Relaxed structures: Cs5Nb2S4Br9

One point defect at a time was put into Cs5Nb2S4Br9: Nb-on-Br antisite (site 1 of 3); Nb vacancy; Nb interstitial. The perfect cell has 40 atoms. Its lattice was held, and the atoms relaxed.

Cs5Nb2S4Br9 (Immm), relaxed in HSE06:
{"group": "Immm", "cell": {"a": 7.708, "b": 11.123, "c": 16.963}, "sites": [["Br", "2b", 0, 0.5, 0.5], ["Br", "8l", 0, 0.2566, 0.1261], ["Br", "8m", 0.2386, 0.5, 0.2013], ["Cs", "2a", 0, 0, 0], ["Cs", "8l", 0, 0.2763, 0.3373], ["Nb", "4j", 0, 0.5, 0.0848], ["S", "8n", 0.2274, 0.4099, 0]]}

A neutral Nb-on-Br antisite (site 1 of 3) in Cs5Nb2S4Br9 (Immm), 40-atom cell, spin-polarized, relaxed in HSE06:
{"group": "C2/m", "cell": {"a": 13.533, "b": 16.963, "c": 13.533, "beta": 110.55}, "sites": [["Br", "2a", 0, 0, 0], ["Br", "8j", 0.118, 0.2015, 0.6195], ["Br", "8j", 0.1197, 0.2983, 0.1182], ["Br", "8j", 0.1203, 0.3738, 0.8771], ["Br", "8j", 0.1232, 0.1252, 0.3794], ["Cs", "4i", 0.2413, 0, 0.2406], ["Cs", "8j", 0.1122, 0.1629, 0.8875], ["Cs", "8j", 0.1148, 0.3342, 0.3854], ["Nb", "2d", 0, 0.5, 0.5], ["Nb", "4g", 0, 0.4153, 0], ["Nb", "4h", 0, 0.0846, 0.5], ["S", "4i", 0.0678, 0, 0.6589], ["S", "4i", 0.0697, 0.5, 0.1589], ["S", "4i", 0.1588, 0.5, 0.0677], ["S", "4i", 0.159, 0, 0.5699]]}

A neutral Nb-on-Br antisite (site 1 of 3) in Cs5Nb2S4Br9 (Immm), 40-atom cell, spin-polarized, relaxed in PBEsol:
{"group": "C2/m", "cell": {"a": 13.22, "b": 16.548, "c": 13.22, "beta": 111.27}, "sites": [["Br", "2a", 0, 0, 0], ["Br", "8j", 0.12, 0.2065, 0.6216], ["Br", "8j", 0.1215, 0.3724, 0.8754], ["Br", "8j", 0.1221, 0.2937, 0.1204], ["Br", "8j", 0.125, 0.1267, 0.3783], ["Cs", "4i", 0.2414, 0, 0.2406], ["Cs", "8j", 0.1125, 0.161, 0.8871], ["Cs", "8j", 0.1152, 0.3365, 0.3851], ["Nb", "2d", 0, 0.5, 0.5], ["Nb", "4g", 0, 0.4128, 0], ["Nb", "4h", 0, 0.0872, 0.5], ["S", "4i", 0.0698, 0, 0.6636], ["S", "4i", 0.0725, 0.5, 0.1639], ["S", "4i", 0.1636, 0.5, 0.0698], ["S", "4i", 0.164, 0, 0.5726]]}

A neutral Nb-on-Br antisite (site 1 of 3) in Cs5Nb2S4Br9 (Immm), 40-atom cell, spin-polarized, relaxed in r2SCAN:
{"group": "C2/m", "cell": {"a": 13.458, "b": 16.783, "c": 13.458, "beta": 111.46}, "sites": [["Br", "2a", 0, 0, 0], ["Br", "8j", 0.1196, 0.2053, 0.6212], ["Br", "8j", 0.1214, 0.3728, 0.8759], ["Br", "8j", 0.1216, 0.2946, 0.12], ["Br", "8j", 0.1245, 0.1262, 0.3782], ["Cs", "4i", 0.2412, 0, 0.2404], ["Cs", "8j", 0.1125, 0.161, 0.8872], ["Cs", "8j", 0.1154, 0.336, 0.3848], ["Nb", "2d", 0, 0.5, 0.5], ["Nb", "4g", 0, 0.4137, 0], ["Nb", "4h", 0, 0.0862, 0.5], ["S", "4i", 0.0704, 0, 0.662], ["S", "4i", 0.0727, 0.5, 0.1622], ["S", "4i", 0.1619, 0.5, 0.0703], ["S", "4i", 0.1623, 0, 0.5728]]}

A neutral Nb vacancy in Cs5Nb2S4Br9 (Immm), 40-atom cell, spin-polarized, relaxed in HSE06:
39
Lattice="-3.8542 5.5614 8.4814 3.8542 -5.5614 8.4814 7.7084 11.1228 0" pbc="T T T"
Cs 0.198 -0.054 0.419
Br 7.656 8.187 2.311
Cs 3.886 2.245 2.935
Cs 3.905 8.695 2.873
Br 2.004 5.472 3.139
Br 5.848 5.539 3.452
Br 1.518 0.006 4.265
Br 5.683 11.14 5.187
Cs 0.308 3.009 5.808
Cs 7.384 3.09 5.861
Cs 8.033 8.033 5.861
Br 3.818 3.663 6.153
Br 3.887 8.421 6.432
Br 3.821 13.825 6.432
Nb 3.854 11.123 7.033
S 5.12 -1.026 8.189
S 2.507 -0.912 8.192
S 5.201 0.912 8.192
S 2.588 1.026 8.189
Br 0 5.561 8.43
S 2.179 10.087 8.564
S 5.562 10.142 8.561
S 2.146 12.103 8.561
S 5.529 12.159 8.564
Br 7.708 5.561 8.702
Cs 3.656 5.615 8.901
Nb 3.854 0 10.072
Nb 3.854 11.123 10.103
Br 3.723 -2.607 10.728
Br 3.985 2.607 10.728
Br 3.907 8.497 10.793
Cs -0.032 3.317 11.417
Cs 7.657 7.989 11.354
Br 1.85 0.09 11.62
Br 5.715 11.145 11.933
Br 2.336 5.555 12.747
Br 5.88 5.544 13.669
Cs 3.547 2.552 14.29
Br 0.036 1.899 14.635

A neutral Nb vacancy in Cs5Nb2S4Br9 (Immm), 40-atom cell, spin-polarized, relaxed in PBEsol:
39
Lattice="-3.7312 5.4562 8.2738 3.7312 -5.4562 8.2738 7.4623 10.9124 0" pbc="T T T"
Cs 0.16 -0.049 0.4
Br 7.437 8.07 2.279
Cs 3.747 2.232 2.801
Cs 3.767 8.53 2.764
Br 1.977 5.391 3.157
Br 5.619 5.447 3.441
Br 1.467 -0.004 4.14
Br 5.538 10.915 4.982
Cs 0.239 2.94 5.689
Cs 7.203 3.018 5.737
Cs 7.722 7.894 5.737
Br 3.693 3.535 6.006
Br 3.744 8.215 6.257
Br 3.718 13.609 6.257
Nb 3.731 10.912 6.83
S 5.014 -1.02 7.974
S 2.394 -0.94 7.979
S 5.068 0.94 7.979
S 2.448 1.02 7.974
Br 0 5.456 8.215
S 5.433 9.908 8.349
S 2.03 11.917 8.349
Br 7.462 5.456 8.448
S 2.046 9.88 8.352
S 5.416 11.945 8.352
Cs 3.572 5.505 8.673
Nb 3.731 0 9.858
Nb 3.731 10.912 9.883
Br 3.643 -2.605 10.494
Br 3.82 2.605 10.494
Br 3.757 8.298 10.553
Cs 7.427 7.839 11.038
Cs -0.016 3.225 11.074
Br 1.755 0.065 11.431
Br 5.575 10.922 11.715
Br 2.264 5.46 12.414
Br 5.655 5.454 13.256
Cs 3.492 2.516 13.962
Br 0.038 1.921 14.28

A neutral Nb vacancy in Cs5Nb2S4Br9 (Immm), 40-atom cell, spin-polarized, relaxed in r2SCAN:
39
Lattice="-3.789 5.5611 8.3915 3.789 -5.5611 8.3915 7.5781 11.1222 0" pbc="T T T"
Cs 0.161 -0.058 0.43
Br 7.542 8.206 2.304
Cs 3.821 8.675 2.791
Cs 3.806 2.282 2.854
Br 1.974 5.497 3.187
Br 5.723 5.548 3.47
Br 1.525 -0.001 4.254
Br 5.608 11.129 5.062
Cs 0.239 3.013 5.76
Cs 7.319 3.074 5.825
Cs 7.837 8.048 5.825
Br 3.753 3.635 6.102
Br 3.808 8.382 6.342
Br 3.77 13.863 6.342
Nb 3.789 11.122 6.923
S 5.096 -1.016 8.088
S 2.429 -0.934 8.09
S 5.149 0.934 8.09
S 2.482 1.016 8.088
Br 0 5.561 8.342
S 2.091 10.09 8.464
S 5.51 10.128 8.461
S 2.068 12.117 8.461
S 5.487 12.155 8.464
Br 7.578 5.561 8.577
Cs 3.628 5.619 8.821
Nb 3.789 0 9.973
Nb 3.789 11.122 10.017
Br 3.697 -2.639 10.616
Br 3.882 2.639 10.616
Br 3.825 8.477 10.695
Cs -0.017 3.279 11.245
Cs 7.546 8.008 11.183
Br 1.815 0.064 11.579
Br 5.645 11.135 11.861
Br 2.264 5.562 12.646
Br 5.76 5.555 13.453
Cs 3.55 2.548 14.152
Br 0.036 1.926 14.494

A neutral Nb interstitial in Cs5Nb2S4Br9 (Immm), 40-atom cell, spin-polarized, relaxed in HSE06:
41
Lattice="-3.8542 5.5614 8.4814 3.8542 -5.5614 8.4814 7.7084 11.1228 0" pbc="T T T"
Cs 0.075 0.163 0.269
Br 7.549 8.372 2.276
Cs 3.998 2.546 2.812
Cs 3.795 8.686 2.796
Br 1.789 5.514 2.917
Br 5.805 5.635 3.58
Br 1.819 0.314 4.967
Br 5.626 11.275 5.22
Cs 0.478 7.715 5.515
Cs -0.424 3.323 5.769
Cs 7.675 8.143 5.866
Br 3.291 3.429 6.18
Br 3.932 8.506 6.463
Nb 4.935 -1.359 7.139
Nb 2.861 1.104 7.194
Nb 3.791 11.215 7.19
S 2.708 -1.259 7.932
S 5.049 0.856 8.077
S -1.28 8.801 8.348
Br 0.166 5.542 8.553
Br 7.683 5.661 8.594
S 2.085 10.137 8.624
S 5.573 10.274 8.636
S 1.986 12.135 8.619
S 5.496 12.273 8.631
Cs 3.914 5.747 8.745
S 1.441 1.291 8.921
Nb 3.434 0.103 9.811
Nb 3.78 11.223 10.068
Br 3.915 2.815 10.538
Br 3.426 -2.548 10.724
Br 3.855 8.529 10.832
Cs -0.197 3.209 11.139
Cs 7.608 8.199 11.364
Br 1.982 0.213 12.046
Br 5.608 11.27 12.033
Br 2.013 5.174 13.438
Br 5.829 5.602 13.685
Br 0.198 2.129 14.332
Cs 3.849 8.704 14.413
Br 7.536 8.381 15.002

A neutral Nb interstitial in Cs5Nb2S4Br9 (Immm), 40-atom cell, spin-polarized, relaxed in PBEsol:
41
Lattice="-3.7312 5.4562 8.2738 3.7312 -5.4562 8.2738 7.4623 10.9124 0" pbc="T T T"
Cs 0.119 0.17 0.3
Br 7.293 8.227 2.239
Cs 3.927 2.449 2.743
Cs 3.683 8.532 2.721
Br 1.801 5.428 2.857
Br 5.59 5.512 3.569
Br 1.722 0.307 4.73
Br 5.473 11.065 5.004
Cs 0.473 7.549 5.419
Cs -0.429 3.244 5.687
Cs 7.476 7.998 5.745
Br 3.172 3.442 5.949
Br 3.844 8.309 6.285
Nb 4.757 -1.343 6.935
Nb 2.761 1.115 6.937
Nb 3.667 10.995 6.97
S 2.543 -1.218 7.746
S 4.911 0.873 7.873
S -1.203 8.639 8.186
Br 0.179 5.463 8.345
Br 7.491 5.553 8.385
S 1.979 9.886 8.409
S 5.464 10.065 8.413
S 1.853 11.896 8.407
S 5.362 12.076 8.416
Cs 3.836 5.616 8.527
S 1.361 1.357 8.689
Nb 3.317 0.115 9.607
Nb 3.662 10.998 9.859
Br 3.776 2.783 10.351
Br 3.358 -2.497 10.502
Br 3.76 8.33 10.588
Cs -0.233 3.173 10.882
Cs 7.368 8.032 11.069
Br 1.855 0.196 11.789
Br 5.472 11.047 11.801
Br 1.945 5.093 13.034
Br 5.599 5.473 13.275
Br 0.143 2.027 13.982
Cs 3.651 8.492 14.098
Br 7.254 8.246 14.625

A neutral Nb interstitial in Cs5Nb2S4Br9 (Immm), 40-atom cell, spin-polarized, relaxed in r2SCAN:
41
Lattice="-3.789 5.5611 8.3915 3.789 -5.5611 8.3915 7.5781 11.1222 0" pbc="T T T"
Cs 0.12 0.166 0.298
Br 7.394 8.387 2.268
Cs 3.954 2.51 2.781
Cs 3.731 8.693 2.76
Br 1.81 5.533 2.901
Br 5.676 5.621 3.606
Br 1.773 0.314 4.839
Br 5.548 11.283 5.099
Cs 0.494 7.685 5.479
Cs -0.424 3.313 5.756
Cs 7.587 8.158 5.828
Br 3.253 3.465 6.089
Br 3.903 8.473 6.385
Nb 4.849 -1.353 7.022
Nb 2.805 1.121 7.078
Nb 3.718 11.21 7.085
S 2.628 -1.244 7.856
S 4.99 0.868 7.98
S -1.236 8.815 8.258
Br 0.201 5.56 8.465
Br 7.622 5.665 8.506
S 2.018 10.102 8.532
S 5.533 10.29 8.538
S 1.884 12.107 8.527
S 5.419 12.295 8.536
Cs 3.908 5.742 8.661
S 1.365 1.332 8.803
Nb 3.364 0.121 9.732
Nb 3.711 11.216 9.987
Br 3.821 2.837 10.464
Br 3.42 -2.56 10.646
Br 3.809 8.5 10.735
Cs -0.24 3.228 11.022
Cs 7.482 8.193 11.227
Br 1.894 0.191 11.945
Br 5.538 11.266 11.954
Br 1.977 5.179 13.213
Br 5.691 5.578 13.481
Br 0.159 2.103 14.183
Cs 3.692 8.661 14.297
Br 7.36 8.407 14.836
